Orthorhombic Cu5Ir from first principles

This crystal was derived from Fe5Ir (Amm2) by replacing Fe by Cu.

The geometry is from PBEsol (our DFT code, 420 eV cutoff) under symmetry constraints. Single-point runs followed with the hybrid HSE06 (our DFT code). Values from the machine-learned potential PET-OMat-S follow a separate relaxation.

Computing times, on virtual CPUs of a shared AMD EPYC server
Method | k-points | One run
PBEsol (our DFT code) | 15×10×15 | 2.8 min on 1 CPU
r2SCAN (VASP) | 15×10×15 | not given
HSE06 (our DFT code) | 12×8×12 | 98 s on 12 CPUs
PET-OMat-S | n/a | under 1 s on 1 CPU
One run is the wall time to compute the 6-atom cell from scratch, at fixed geometry with those k-points, plus any analysis of its bands, orbitals and charges, which differs between methods.

HSE06 tends to make a metal's bands too wide and its moments too large, so a GGA is often nearer to measurement. The density of states is a broadened average over interpolated bands, and can be 20% or more from the value at the Fermi level itself.

The crystal is orthorhombic (Amm2). Its primitive cell in extended XYZ format, in Å:
6
Lattice="0 0 2.5753 4.2199 0 0 0 6.59 -1.2876" pbc="T T T"
Cu 0 6.585 1.288
Cu 0 2.234 1.288
Cu 0 4.432 0
Cu 2.11 3.775 1.288
Cu 2.11 5.89 0
Ir 2.11 1.546 0

Method | Formation energy (eV/atom) | Volume per atom (Å³) | Bulk modulus (GPa) | Density of states at E_F (states/eV per atom)
PBEsol | 0.084 | 11.94 | n/a | 0.56
HSE06 | n/a | n/a | n/a | 0.36
PET-OMat-S | 0.070 | 12.43 | 167 | n/a

It has no band gap in PBEsol, and the states at the Fermi level are mainly Ir d and Cu d. It has none in HSE06 either. r2SCAN in our DFT code has no result, as it relaxes the parent to another structure.

At 0 K, PET-OMat-S finds no imaginary vibration in a supercell of 48 atoms. In PBEsol it is unstable against its elements.